Relaxed structures: MoSeTe

In a sheet of MoSeTe, every Mo atom was replaced by Ti, Sn, W or Re. Each began in the structure of MoSeTe, and the atoms and the in-plane lattice relaxed within its symmetry.

A sheet of SnSeTe, unstable to distortion according to a learned potential, relaxed in PBEsol (GPAW):
3
Lattice="3.6653 0 0 -1.8326 3.1742 0 0 0 16.5267" pbc="T T F"
Se 1.833 1.058 6.33
Sn 0 2.116 8.005
Te 1.833 1.058 10.328

A sheet of ReSeTe, unstable to distortion according to a learned potential, relaxed in PBEsol (GPAW):
3
Lattice="3.5178 0 0 -1.7589 3.0465 0 0 0 16.447" pbc="T T F"
Se 1.759 1.016 6.628
Re 0 2.031 8.098
Te 1.759 1.016 9.82
